Relaxed structures: WMoRu5Ir

The Mo and W atoms of WMoRu5Ir were arranged in different patterns on the sites that they share. All patterns used one cell of 24 atoms with 6 of these sites, and the atoms and the lattice relaxed.

WMoRu5Ir (P1), relaxed in PBEsol:
24
Lattice="-4.3248 -2.7236 4.7147 -4.3247 -2.7234 -4.7145 4.3248 -5.4471 0.0001" pbc="T T T"
Ir -4.325 -2.723 -3.148
W -2.163 -8.172 -1.555
Ru -2.161 -5.447 -1.569
Ru 2.165 -5.447 -1.57
Mo -2.164 -2.722 -1.554
Ru -4.325 -9.527 -0.776
Ru -4.326 -6.815 -0.778
Ru 0.005 -6.814 -0.776
Ru -4.325 -4.08 -0.776
Ru 0 -4.076 -0.778
Ru -0.002 -1.369 -0.778
Ru -2.159 -9.528 0.775
Ru -6.488 -6.81 0.772
Ru -2.161 -6.814 0.774
Ru -2.165 -4.082 0.773
Ru 2.161 -4.082 0.772
Ru -2.162 -1.367 0.774
W -4.327 -8.168 1.57
Ir -4.323 -5.447 1.566
Ir -0.002 -5.447 1.565
Mo -4.325 -2.725 1.569
W 0.003 -2.724 1.567
Ru -2.167 -2.725 3.143
Mo -2.161 -5.447 3.157

WMoRu5Ir (C2), relaxed in PBEsol:
{"group": "C2", "cell": {"a": 10.222, "b": 9.429, "c": 6.955, "beta": 96.24}, "sites": [["Ir", "2a", 0, 0.5011, 0], ["Ir", "4c", 0.1667, 0.0007, 0.3331], ["Mo", "2b", 0, 0.8315, 0.5], ["Mo", "4c", 0.167, 0.5005, 0.3333], ["Ru", "2b", 0, 0.3338, 0.5], ["Ru", "4c", 0.083, 0.2489, 0.1664], ["Ru", "4c", 0.0831, 0.5845, 0.6656], ["Ru", "4c", 0.0833, 0.7489, 0.1677], ["Ru", "4c", 0.0839, 0.0845, 0.6669], ["Ru", "4c", 0.1667, 0.8333, 0.8333], ["Ru", "4c", 0.2496, 0.7489, 0.4996], ["Ru", "4c", 0.2498, 0.0846, 0.9989], ["W", "2a", 0, 0.0001, 0], ["W", "4c", 0.1664, 0.332, 0.8333]]}
